Relaxed structures: AlCu

One point defect at a time was put into AlCu: Cu-on-Al antisite; Al-on-Cu antisite. The perfect cell has 36 atoms. Its lattice was held, and the atoms relaxed.

AlCu (C2/m), relaxed in PBE (VASP):
{"group": "C2/m", "cell": {"a": 4.831, "b": 2.789, "c": 8.479, "beta": 100.95}, "sites": [["Al", "4i", 0.1199, 0.5, 0.8608], ["Cu", "4i", 0.1265, 0, 0.3793]]}

A neutral Cu-on-Al antisite in AlCu (C2/m), 36-atom cell, relaxed in PBE (VASP):
36
Lattice="-4.184 -7.2468 0 -4.184 7.2468 0 2.7893 1.6104 -8.3242" pbc="T T T"
Cu 1.393 0.804 -7.315
Al 0.023 -1.568 -7.15
Al -1.346 0.804 -7.15
Al -2.789 3.221 -7.16
Al -1.418 -4.063 -7.143
Al -2.788 -1.61 -7.137
Al -4.227 0.803 -7.143
Al 0.025 3.184 -7.148
Al -1.414 5.677 -7.148
Cu -2.789 -3.229 -5.156
Cu -4.191 -0.8 -5.156
Cu -1.383 -0.798 -5.163
Cu -5.62 1.587 -5.159
Cu -2.782 1.607 -5.171
Cu 0.034 1.589 -5.161
Cu -4.183 4.034 -5.171
Cu -1.393 4.027 -5.175
Cu -2.791 6.482 -5.161
Cu -2.797 -4.831 -3.153
Cu -4.196 -2.423 -3.154
Cu -1.39 -2.41 -3.164
Cu -5.582 -0.007 -3.153
Cu -2.782 0.001 -3.164
Cu -0.005 -0.003 -3.156
Cu -4.187 2.414 -3.175
Cu -1.388 2.418 -3.16
Cu -2.784 4.835 -3.16
Al -2.777 -1.603 -1.163
Al -6.977 0.803 -1.166
Al -4.182 0.804 -1.175
Al -1.396 0.791 -1.156
Al -5.578 3.223 -1.175
Al -2.801 3.214 -1.153
Al -4.197 5.643 -1.156
Al -4.176 -4.032 -1.142
Al -5.58 -1.601 -1.142

A neutral Al-on-Cu antisite in AlCu (C2/m), 36-atom cell, relaxed in PBE (VASP):
36
Lattice="-4.184 -7.2468 0 -4.184 7.2468 0 2.7893 1.6104 -8.3242" pbc="T T T"
Al -1.394 -4.02 -7.15
Al -2.798 -1.615 -7.183
Al -0.001 -1.612 -7.168
Al -4.179 0.803 -7.15
Al -1.397 0.805 -7.168
Al 1.391 0.803 -7.152
Al -2.786 3.223 -7.156
Al -0.003 3.235 -7.174
Al -1.384 5.627 -7.174
Cu -2.788 -3.216 -5.158
Cu -4.179 -0.806 -5.158
Cu -1.445 -0.834 -5.198
Cu -5.572 1.614 -5.166
Cu -2.791 1.615 -5.162
Cu -0.008 1.67 -5.197
Cu -4.181 4.023 -5.162
Cu -1.398 4.024 -5.156
Cu -2.742 6.405 -5.197
Al 0.001 0 -3.321
Cu -2.795 -4.846 -3.152
Cu -5.594 0.002 -3.152
Cu -4.189 2.413 -3.158
Cu -4.183 -2.415 -3.149
Cu -1.388 -2.402 -3.149
Cu -2.774 -0.001 -3.149
Cu -1.385 2.399 -3.149
Cu -2.799 4.848 -3.149
Al -4.184 -4.029 -1.155
Al -5.582 -1.609 -1.155
Al -4.184 0.807 -1.161
Al -5.577 3.219 -1.161
Al -2.791 3.22 -1.172
Al -2.788 -1.609 -1.149
Al -6.961 0.812 -1.107
Al -1.406 0.814 -1.108
Al -4.182 5.622 -1.108
